Relaxed structures: HgO

Hydrostatic pressure was applied to HgO. The atoms and the lattice relaxed at each pressure.

HgO (Fm-3m), unstable to distortion according to a learned potential, relaxed in r2SCAN (VASP):
{"group": "Fm-3m", "cell": {"a": 4.875}, "sites": [["Hg", "4a", 0, 0, 0], ["O", "4b", 0, 0, 0.5]]}

HgO (Fm-3m), unstable to distortion according to a learned potential, relaxed in AM05 (Quantum ESPRESSO):
{"group": "Fm-3m", "cell": {"a": 4.855}, "sites": [["Hg", "4a", 0, 0, 0], ["O", "4b", 0, 0, 0.5]]}

HgO (Fm-3m), unstable to distortion according to a learned potential, relaxed in MS1 (VASP):
{"group": "Fm-3m", "cell": {"a": 4.893}, "sites": [["Hg", "4a", 0, 0, 0], ["O", "4b", 0, 0, 0.5]]}

HgO (Fm-3m), unstable to distortion according to a learned potential, relaxed in MS2 (VASP):
{"group": "Fm-3m", "cell": {"a": 4.862}, "sites": [["Hg", "4a", 0, 0, 0], ["O", "4b", 0, 0, 0.5]]}

HgO (Fm-3m), at 4 GPa, relaxed in r2SCAN (VASP):
{"group": "Fm-3m", "cell": {"a": 4.831}, "sites": [["Hg", "4a", 0, 0, 0], ["O", "4b", 0, 0, 0.5]]}

HgO (Fm-3m), at 4 GPa, relaxed in PBEsol (VASP):
{"group": "Fm-3m", "cell": {"a": 4.803}, "sites": [["Hg", "4a", 0, 0, 0], ["O", "4b", 0, 0, 0.5]]}

HgO (Fm-3m), at 4 GPa, relaxed in AM05 (Quantum ESPRESSO):
{"group": "Fm-3m", "cell": {"a": 4.808}, "sites": [["Hg", "4a", 0, 0, 0], ["O", "4b", 0, 0, 0.5]]}

HgO (Fm-3m), at 4 GPa, relaxed in MS1 (VASP):
{"group": "Fm-3m", "cell": {"a": 4.845}, "sites": [["Hg", "4a", 0, 0, 0], ["O", "4b", 0, 0, 0.5]]}

HgO (Fm-3m), at 4 GPa, relaxed in MS2 (VASP):
{"group": "Fm-3m", "cell": {"a": 4.817}, "sites": [["Hg", "4a", 0, 0, 0], ["O", "4b", 0, 0, 0.5]]}

HgO (Fm-3m), at 8 GPa, relaxed in r2SCAN (VASP):
{"group": "Fm-3m", "cell": {"a": 4.791}, "sites": [["Hg", "4a", 0, 0, 0], ["O", "4b", 0, 0, 0.5]]}

HgO (Fm-3m), at 8 GPa, relaxed in PBEsol (VASP):
{"group": "Fm-3m", "cell": {"a": 4.765}, "sites": [["Hg", "4a", 0, 0, 0], ["O", "4b", 0, 0, 0.5]]}

HgO (Fm-3m), at 8 GPa, relaxed in AM05 (Quantum ESPRESSO):
{"group": "Fm-3m", "cell": {"a": 4.768}, "sites": [["Hg", "4a", 0, 0, 0], ["O", "4b", 0, 0, 0.5]]}

HgO (Fm-3m), at 8 GPa, relaxed in MS1 (VASP):
{"group": "Fm-3m", "cell": {"a": 4.803}, "sites": [["Hg", "4a", 0, 0, 0], ["O", "4b", 0, 0, 0.5]]}

HgO (Fm-3m), at 8 GPa, relaxed in MS2 (VASP):
{"group": "Fm-3m", "cell": {"a": 4.778}, "sites": [["Hg", "4a", 0, 0, 0], ["O", "4b", 0, 0, 0.5]]}

HgO (Fm-3m), at 12 GPa, relaxed in r2SCAN (VASP):
{"group": "Fm-3m", "cell": {"a": 4.757}, "sites": [["Hg", "4a", 0, 0, 0], ["O", "4b", 0, 0, 0.5]]}

HgO (Fm-3m), at 12 GPa, relaxed in PBEsol (VASP):
{"group": "Fm-3m", "cell": {"a": 4.73}, "sites": [["Hg", "4a", 0, 0, 0], ["O", "4b", 0, 0, 0.5]]}

HgO (Fm-3m), at 12 GPa, relaxed in AM05 (Quantum ESPRESSO):
{"group": "Fm-3m", "cell": {"a": 4.732}, "sites": [["Hg", "4a", 0, 0, 0], ["O", "4b", 0, 0, 0.5]]}

HgO (Fm-3m), at 12 GPa, relaxed in MS1 (VASP):
{"group": "Fm-3m", "cell": {"a": 4.766}, "sites": [["Hg", "4a", 0, 0, 0], ["O", "4b", 0, 0, 0.5]]}

HgO (Fm-3m), at 12 GPa, relaxed in MS2 (VASP):
{"group": "Fm-3m", "cell": {"a": 4.743}, "sites": [["Hg", "4a", 0, 0, 0], ["O", "4b", 0, 0, 0.5]]}

HgO (Fm-3m), at 16 GPa, relaxed in r2SCAN (VASP):
{"group": "Fm-3m", "cell": {"a": 4.726}, "sites": [["Hg", "4a", 0, 0, 0], ["O", "4b", 0, 0, 0.5]]}

HgO (Fm-3m), at 16 GPa, relaxed in PBEsol (VASP):
{"group": "Fm-3m", "cell": {"a": 4.699}, "sites": [["Hg", "4a", 0, 0, 0], ["O", "4b", 0, 0, 0.5]]}

HgO (Fm-3m), at 16 GPa, relaxed in AM05 (Quantum ESPRESSO):
{"group": "Fm-3m", "cell": {"a": 4.7}, "sites": [["Hg", "4a", 0, 0, 0], ["O", "4b", 0, 0, 0.5]]}

HgO (Fm-3m), at 16 GPa, relaxed in MS1 (VASP):
{"group": "Fm-3m", "cell": {"a": 4.733}, "sites": [["Hg", "4a", 0, 0, 0], ["O", "4b", 0, 0, 0.5]]}

HgO (Fm-3m), at 16 GPa, relaxed in MS2 (VASP):
{"group": "Fm-3m", "cell": {"a": 4.712}, "sites": [["Hg", "4a", 0, 0, 0], ["O", "4b", 0, 0, 0.5]]}
